Relaxed structures: NaLaC2O6

In NaLaC2O6, one La atom in 4 was replaced by Ba or Lu. All runs used one cell of 40 atoms, in which the atoms and the lattice relaxed.

NaLaC2O6 (Pmc21), relaxed in r2SCAN+rVV10 (our DFT code):
{"group": "Pmc2_1", "cell": {"a": 5.151, "b": 6.403, "c": 7.143}, "sites": [["C", "2a", 0, 0.4654, 0.0315], ["C", "2b", 0.5, 0.0875, 0.2821], ["La", "2b", 0.5, 0.3651, 0.7016], ["Na", "2a", 0, 0.0207, 0.9978], ["O", "2a", 0, 0.3558, 0.613], ["O", "2b", 0.5, 0.2693, 0.3609], ["O", "4c", 0.2181, 0.3758, 0.9961], ["O", "4c", 0.287, 0.007, 0.7452]]}

NaLaC2O6 (Pmc21), relaxed in optB88-vdW (CP2K):
{"group": "Pmc2_1", "cell": {"a": 5.191, "b": 6.442, "c": 7.244}, "sites": [["C", "2a", 0, 0.0876, 0.2822], ["C", "2b", 0.5, 0.4622, 0.0312], ["La", "2a", 0, 0.3669, 0.7018], ["Na", "2b", 0.5, 0.0115, 0.9956], ["O", "2a", 0, 0.27, 0.3629], ["O", "2b", 0.5, 0.3592, 0.6152], ["O", "4c", 0.2136, 0.0073, 0.7448], ["O", "4c", 0.2804, 0.3732, 0.9955]]}

Ba substituting for La in NaLaC2O6 (Pmc21), 1 in 4, spin-polarized, relaxed in r2SCAN (our DFT code):
40
Lattice="5.1958 6.5437 0.0375 5.1958 -6.5437 -0.0375 -5.1958 -0.042 -7.3174" pbc="T T T"
O -1.151 -4.069 -7.292
O 1.151 2.474 -7.254
O 2.598 -1.621 -6.463
O -2.598 -1.864 -6.336
C -2.598 -0.712 -5.754
C 2.598 -0.525 -5.799
O -3.698 -0.139 -5.485
O -1.497 -0.139 -5.485
O 1.501 0.058 -5.472
O 3.695 0.058 -5.472
Ba 2.598 -4.115 -5.174
La 2.598 2.379 -5.088
O 0.093 2.314 -4.374
O 5.103 2.314 -4.374
C -0.072 -3.087 -3.832
C 0.072 3.457 -3.794
Na 0.001 -0.19 -3.653
Na 5.195 -0.19 -3.653
O 1.207 4.043 -3.567
O 3.989 4.043 -3.567
O 1.03 -2.5 -3.542
O 4.166 -2.5 -3.542
O 2.598 1.704 -2.633
O 2.598 -4.772 -2.491
C 2.598 0.541 -2.083
C 7.794 0.573 -2.015
O 1.504 -0.071 -1.821
O 3.692 -0.071 -1.821
O 6.698 -0.063 -1.81
O 8.889 -0.063 -1.81
La 2.598 -2.439 -1.51
La 2.598 4.123 -1.456
O 5.157 -2.301 -0.822
O 5.235 4.243 -0.785
C 5.168 -3.467 -0.282
C 5.224 3.077 -0.245
Na 5.192 -6.365 -0.065
O 6.283 -4.076 -0.122
O 4.109 2.468 -0.085
Na 5.199 0.179 -0.028

Ba substituting for La in NaLaC2O6 (Pmc21), 1 in 4, spin-polarized, relaxed in PBEsol (our DFT code):
40
Lattice="5.1839 6.5165 0.0353 5.1839 -6.5165 -0.0353 -5.1839 -0.0396 -7.2864" pbc="T T T"
O -1.153 -4.044 -7.255
O 1.153 2.473 -7.22
O 2.592 -1.617 -6.438
O -2.592 -1.862 -6.313
C 2.592 -0.514 -5.777
C -2.592 -0.702 -5.729
O -3.696 -0.126 -5.46
O -1.488 -0.126 -5.46
O 1.493 0.074 -5.451
O 3.69 0.074 -5.451
Ba 2.592 -4.105 -5.147
La 2.592 2.382 -5.07
O 0.096 2.299 -4.381
O 5.088 2.299 -4.381
C -0.072 -3.083 -3.815
C 0.072 3.434 -3.78
Na -0.002 -0.177 -3.636
Na 5.186 -0.177 -3.636
O 1.036 -2.504 -3.516
O 4.148 -2.504 -3.516
O 1.21 4.019 -3.543
O 3.974 4.019 -3.543
O 2.592 1.704 -2.629
O 2.592 -4.746 -2.472
C 2.592 0.535 -2.081
C 7.776 0.564 -2.002
O 1.496 -0.082 -1.819
O 3.688 -0.082 -1.819
O 6.678 -0.077 -1.799
O 8.873 -0.077 -1.799
La 2.592 -2.431 -1.497
La 2.592 4.11 -1.451
O 5.143 -2.281 -0.835
O 5.224 4.235 -0.8
C 5.157 -3.443 -0.28
C 5.211 3.074 -0.245
Na 5.187 -6.348 -0.057
O 6.278 -4.048 -0.11
O 4.09 2.469 -0.075
Na 5.181 0.168 -0.021

Ba substituting for La in NaLaC2O6 (Pmc21), 1 in 4, spin-polarized, relaxed in r2SCAN+rVV10 (our DFT code):
40
Lattice="5.1755 6.5038 0.0389 5.1755 -6.5038 -0.0389 -5.1755 -0.0437 -7.2638" pbc="T T T"
O -1.151 -4.064 -7.248
O 1.151 2.44 -7.209
O 2.588 -1.628 -6.413
O -2.588 -1.858 -6.297
C -2.588 -0.71 -5.706
C 2.588 -0.535 -5.745
O -3.689 -0.139 -5.435
O -1.487 -0.139 -5.435
O 1.49 0.047 -5.417
O 3.685 0.047 -5.417
Ba 2.588 -4.094 -5.143
La 2.588 2.361 -5.057
O 0.089 2.295 -4.34
O 5.087 2.295 -4.34
C -0.069 -3.057 -3.814
C 0.069 3.447 -3.776
Na -0.001 -0.172 -3.617
Na 5.177 -0.172 -3.617
O 1.204 4.036 -3.557
O 3.972 4.036 -3.557
O 1.032 -2.466 -3.53
O 4.144 -2.466 -3.53
O 2.588 1.71 -2.611
O 2.588 -4.735 -2.484
C 2.588 0.548 -2.059
C 7.763 0.574 -1.996
O 1.493 -0.063 -1.797
O 3.682 -0.063 -1.797
O 6.667 -0.059 -1.787
O 8.859 -0.059 -1.787
La 2.588 -2.417 -1.506
La 2.588 4.094 -1.451
O 5.141 -2.289 -0.817
O 5.21 4.215 -0.778
C 5.148 -3.46 -0.287
C 5.203 3.044 -0.249
Na 5.171 -6.343 -0.054
O 6.261 -4.074 -0.132
O 4.09 2.43 -0.093
Na 5.18 0.16 -0.015

Lu substituting for La in NaLaC2O6 (Pmc21), 1 in 4, relaxed in r2SCAN (our DFT code):
40
Lattice="5.1353 6.3737 -0.0114 5.1353 -6.3737 0.0114 -5.1353 0.0127 -7.0771" pbc="T T T"
Na -0.002 -6.211 -7.05
Na 0.002 0.163 -7.062
O -1.099 -3.968 -7.025
O 1.099 2.406 -7.036
O 1.157 -3.932 -6.931
O -1.157 2.442 -6.943
O -2.568 -1.622 -6.082
O 2.568 -1.803 -5.985
C -2.568 -0.445 -5.551
C 2.568 -0.608 -5.497
O 1.473 0.016 -5.274
O 3.663 0.016 -5.274
O -3.65 0.188 -5.294
O -1.485 0.188 -5.294
La 2.568 2.325 -4.962
Lu 2.568 -4.053 -4.938
O -0.032 2.245 -4.372
O 5.167 2.245 -4.372
C 0.041 -2.992 -3.779
C 5.094 -2.992 -3.779
O 1.181 -2.44 -3.552
O 3.954 -2.44 -3.552
Na -0.015 -0.13 -3.553
Na 5.15 -0.13 -3.553
O 1.075 3.968 -3.518
O 4.061 3.968 -3.518
O 2.568 -4.696 -2.729
O 2.568 1.732 -2.53
C 7.703 0.556 -2.089
C 2.568 0.557 -1.993
O 6.609 -0.023 -1.77
O 8.797 -0.023 -1.77
O 1.473 -0.054 -1.743
O 3.662 -0.054 -1.743
La 2.568 -2.337 -1.437
La 2.568 4.05 -1.398
O 5.166 -2.266 -0.763
O 5.104 4.108 -0.775
C 5.168 -3.398 -0.156
C 5.103 2.976 -0.168
